Trigonal ZnSiPSb from first principles

This crystal was modelled from ZnSiPBi (R3m; itself made from GaP by substitution) by replacing Bi by Sb.

How was it computed?
We optimised the atoms and lattice with plane-wave PBE in GPAW, keeping the symmetry. For comparison we relaxed it with the machine-learned potential PET-MAD-S 1.6.

Computing times, on virtual CPUs of a shared server
Method | k-points | One run
PBE (GPAW) | 11×11×11 | 3.2 min on 4 CPUs
r2SCAN (VASP) | 11×11×11 | not given
PET-MAD-S 1.6 | n/a | under 1 s on 1 CPU
One run is the wall time to compute the 4-atom cell from scratch, at fixed geometry with those k-points, plus any analysis of its bands, orbitals and charges, which differs between methods.

A machine-learned potential finds that this structure, once disturbed, distorts and gains at least 63 meV per atom. The density of states is a broadened average over interpolated bands, and can be 20% or more from the value at the Fermi level itself. The formation energy's elemental references include orthorhombic P. The Fermi velocity is from interpolated bands, which at times puts it 10 to 20% too low.

Where are the atoms?
The crystal is trigonal (R3m). Its primitive cell in extended XYZ format, in Å:
4
Lattice="2.0177 1.1649 6.7414 -2.0177 1.1649 6.7414 0 -2.3298 6.7414" pbc="T T T"
Si 0 0 0.097
P 0 0 7.584
Zn 0 0 9.951
Sb 0 0 17.76

What does the calculation predict?
Property | PBE | PET-MAD-S 1.6
Formation energy (eV/atom) | 0.103 | 0.078
Volume per atom (Å³) | 23.77 | 23.32
Density of states at E_F (states/eV per atom) | 0.54 | n/a
Mean Fermi velocity (10⁵ m/s) | 4.5 | n/a

It has no band gap in PBE.

What is known of its stability?
At 0 K, PET-MAD-S 1.6 finds almost no stiffness against one strain. In PBE it is unstable against its elements.